Relaxed structures: SiO2

In SiO2, every Si atom was replaced by C or Sn. Each began in the structure of SiO2, and the atoms and the lattice relaxed within its symmetry.

SiO2 (C2/c), relaxed in PBEsol (Quantum ESPRESSO):
{"group": "C2/c", "cell": {"a": 8.894, "b": 4.946, "c": 8.869, "beta": 112.17}, "sites": [["O", "4c", 0.25, 0.25, 0], ["O", "4e", 0, 0.0576, 0.75], ["O", "8f", 0.2022, 0.3998, 0.6981], ["Si", "8f", 0.1878, 0.1542, 0.813]]}
